Computed properties of MgZnCo4O8 (F-43m)

This crystal was built from MgZnRh4O8 (F-43m; itself made from MgRh2O4 by substitution) by replacing Rh by Co.

Method
We optimised the atoms and lattice with plane-wave PBEsol in GPAW, keeping the symmetry. We then ran local-orbital PBE+U (SIESTA; U = 3 eV on Co 3d) on the result. For comparison we relaxed it with PBEsol+U (VASP; U = 4 eV on Co d, U = 7.5 eV on Zn d).

Computing times, on virtual CPUs of a shared server
Method | k-points | One run
PBEsol (GPAW) | 5×5×5 | 1.7 min on 4 CPUs
PBEsol+U (VASP) | 5×5×5 | not given
PBE+U (SIESTA) | 5×5×5 | not given
TPSS (VASP) | 5×5×5 | not given
One run is the wall time to compute the 14-atom cell from scratch, at fixed geometry with those k-points, plus any analysis of its bands, orbitals and charges, which differs between methods.

The properties listed below are for a state with no moment on Co.

Structure
data_MgZnCo4O8
_symmetry_space_group_name_H-M 'F-43m'
_symmetry_Int_Tables_number 216
_cell_length_a 8.076
_cell_length_b 8.076
_cell_length_c 8.076
_cell_angle_alpha 90
_cell_angle_beta 90
_cell_angle_gamma 90
loop_
_atom_site_label
_atom_site_fract_x
_atom_site_fract_y
_atom_site_fract_z
O1 0.1106 0.1106 0.1106
O2 0.1399 0.1399 0.6399
Mg1 0 0 0.5
Zn1 0.25 0.25 0.25
Co1 0.1254 0.1254 0.8746

Mg has 4 O at 1.96 Å; Zn has 4 O at 1.95 Å; Co has 6 O at 1.90 to 1.91 Å.

Properties
Property | Method and value
Band gap (eV) | PBEsol gives 0.63, PBEsol+U gives 2.26, PBE+U gives 1.93
Formation energy (eV/atom) | PBEsol gives −1.421
Volume per atom (Å³) | PBEsol gives 9.40, PBEsol+U gives 9.15
Harmonic-mean electron mass (m_e) | PBEsol+U gives 0.856
Harmonic-mean hole mass (m_e) | PBEsol+U gives 3.20

In PBEsol the gap is direct; the valence edge is mainly Co d; the conduction edge is mainly Co d.

Stability
At 0 K, the machine-learned potential SevenNet-0+D3(BJ) finds no imaginary vibration at the zone centre.